Relaxed structures: InSb

Films of InSb with (11-20) faces were cut to different thicknesses. Each has the bulk's composition, and bare surfaces. The in-plane lattice was held at the bulk's, and all atoms relaxed.

The (11-20) surface of InSb (P63mc), 4.7 Å film, relaxed in r2SCAN (VASP):
8
Lattice="7.6113 0 0 0 8.0091 0 0 0 15.3397" pbc="T T F"
Sb 4.904 1.24 6.214
Sb 1.098 6.769 6.214
In 7.472 1.029 7.328
In 3.666 6.98 7.328
In 3.666 2.975 8.012
In 7.472 5.034 8.012
Sb 1.098 2.764 9.126
Sb 4.904 5.245 9.126

The (11-20) surface of InSb (P63mc), 7.0 Å film, relaxed in r2SCAN (VASP):
12
Lattice="7.6113 0 0 0 8.0091 0 0 0 17.6793" pbc="T T F"
Sb 4.787 1.527 6.273
Sb 0.981 6.482 6.273
In 7.434 0.927 6.992
In 3.628 7.082 6.992
In 3.989 2.534 8.84
Sb 1.086 2.701 8.84
Sb 4.892 5.308 8.84
In 0.183 5.475 8.84
In 7.434 0.927 10.687
In 3.628 7.082 10.687
Sb 4.787 1.527 11.407
Sb 0.981 6.482 11.407

The (11-20) surface of InSb (P63mc), 9.4 Å film, relaxed in r2SCAN (VASP):
16
Lattice="7.6113 0 0 0 8.0091 0 0 0 20.019" pbc="T T F"
Sb 4.777 1.469 6.272
Sb 0.971 6.54 6.272
In 7.386 0.912 7.13
In 3.58 7.097 7.13
In 3.925 2.598 8.737
In 0.119 5.411 8.737
Sb 1.054 2.701 8.896
Sb 4.86 5.308 8.896
Sb 4.86 1.304 11.123
Sb 1.054 6.705 11.123
In 0.119 1.407 11.282
In 3.925 6.602 11.282
In 3.58 3.092 12.889
In 7.386 4.917 12.889
Sb 0.971 2.535 13.747
Sb 4.777 5.474 13.747
